Relaxed structures: Ta2Al3

In Ta2Al3, every Al atom was replaced by Si, Ti, Ge or Ru. Each began in the structure of Ta2Al3, and the atoms and the lattice relaxed within its symmetry.

Ta2Ti3 (C2/m), unstable to distortion according to a learned potential, relaxed in PBEsol (GPAW):
{"group": "C2/m", "cell": {"a": 10.163, "b": 3.271, "c": 7.175, "beta": 134.58}, "sites": [["Ta", "4i", 0.2015, 0, 0.8046], ["Ti", "2a", 0, 0, 0], ["Ti", "4i", 0.0953, 0.5, 0.4023]]}

Ta2Ge3 (C2/m), relaxed in PBEsol (GPAW):
{"group": "C2/m", "cell": {"a": 9.25, "b": 3.601, "c": 6.539, "beta": 131.74}, "sites": [["Ge", "2a", 0, 0, 0], ["Ge", "4i", 0.201, 0, 0.6265], ["Ta", "4i", 0.0662, 0.5, 0.7884]]}

Ta2Ru3 (C2/m), relaxed in r2SCAN (VASP):
{"group": "C2/m", "cell": {"a": 8.888, "b": 3.833, "c": 6.242, "beta": 133.61}, "sites": [["Ru", "2a", 0, 0, 0], ["Ru", "4i", 0.1924, 0, 0.5872], ["Ta", "4i", 0.0821, 0.5, 0.7986]]}

Ta2Ru3 (C2/m), relaxed in PBEsol (GPAW):
{"group": "C2/m", "cell": {"a": 8.817, "b": 3.834, "c": 6.191, "beta": 133.8}, "sites": [["Ru", "2a", 0, 0, 0], ["Ru", "4i", 0.1937, 0, 0.5878], ["Ta", "4i", 0.0834, 0.5, 0.7993]]}

Ta2Si3 (C2/m), held on the lattice of Ta2Al3, relaxed in r2SCAN (VASP):
{"group": "C2/m", "cell": {"a": 9.377, "b": 3.676, "c": 6.466, "beta": 132.6}, "sites": [["Si", "2a", 0, 0, 0], ["Si", "4i", 0.1972, 0, 0.7708], ["Ta", "4i", 0.0629, 0.5, 0.3333]]}

Ta2Si3 (C2/m), held on the lattice of Ta2Al3, relaxed in PBEsol (GPAW):
{"group": "C2/m", "cell": {"a": 9.372, "b": 3.658, "c": 6.468, "beta": 132.58}, "sites": [["Si", "2a", 0, 0, 0], ["Si", "4i", 0.1984, 0, 0.772], ["Ta", "4i", 0.0635, 0.5, 0.336]]}
